Monoclinic Zr2Fe7 from first principles

The starting structure is a calculated one, made by putting other elements into a structure from the Materials Project or the Crystallography Open Database and relaxing it with the learned potential PET-OMat.

GPAW relaxed the cell in PBEsol, with GPAW's PBE PAW data sets, plane waves to 550 eV, Gaussian smearing of 0.1 eV. That geometry also served for r2SCAN (VASP) and mBEEF (VASP). A copy was also relaxed with the machine-learned potential PET-OMat-S.

Computing times, on virtual CPUs of a shared Intel Xeon server
Method | k-points | One run
PBEsol (GPAW) | 7×7×5 | 4.5 min on 8 CPUs
r2SCAN (VASP) | 7×7×5 | not given
mBEEF (VASP) | 7×7×5 | not given
PET-OMat-S | n/a | under 1 s on 1 CPU
PBEsol+DMFT (w2dynamics) | 8×8×6 | not given
One run is the wall time to compute the 9-atom cell from scratch, at fixed geometry with those k-points, plus any analysis of its bands, orbitals and charges, which differs between methods. DMFT's k-points and times are for primitive cells, which can have fewer atoms, and one run covers its bands and all the iterations of its loop.

mBEEF is a meta-GGA that was fitted to molecules, solids and adsorption together. The density of states is a broadened average over interpolated bands, and can be 20% or more from the value at the Fermi level itself. The spins were started parallel, and another order may lie lower.

data_Zr2Fe7
_symmetry_space_group_name_H-M 'C2/m'
_symmetry_Int_Tables_number 12
_cell_length_a 4.768
_cell_length_b 8.263
_cell_length_c 6.203
_cell_angle_alpha 90
_cell_angle_beta 104.72
_cell_angle_gamma 90
loop_
_atom_site_label
_atom_site_fract_x
_atom_site_fract_y
_atom_site_fract_z
Fe1 0 0 0
Fe2 0.25 0.25 0
Fe3 0.1166 0.1678 0.344
Zr1 0.5904 0 0.263

At 0 K, PET-OMat-S finds no imaginary vibration in a supercell of 72 atoms.

Property | Method and value
Formation energy (eV/atom) | PBEsol gives −0.190, PET-OMat-S gives −0.172
Spin moment per atom (μB) | PBEsol gives 1.45, r2SCAN gives 1.66, mBEEF gives 1.66
Volume per atom (Å³) | PBEsol gives 13.13, PET-OMat-S gives 13.63
Bulk modulus (GPa) | PET-OMat-S gives 151
Density of states within 0.4 eV of E_F (states/eV per atom) | PBEsol gives 1.06, r2SCAN gives 0.61, mBEEF gives 0.70

It has no band gap in PBEsol, and the states at the Fermi level are mainly Fe d. Dynamical mean-field theory (PBEsol+DMFT in w2dynamics; U = 6.6 eV and J = 0.82 eV on Fe d) describes the paramagnet at 600 K. Such results depend on U and J. The paramagnet is a metal whose quasiparticles are damped, so its mass enhancement is rough. It has a mass enhancement of 2.6 and unscreened d moments of up to 1.3 μB.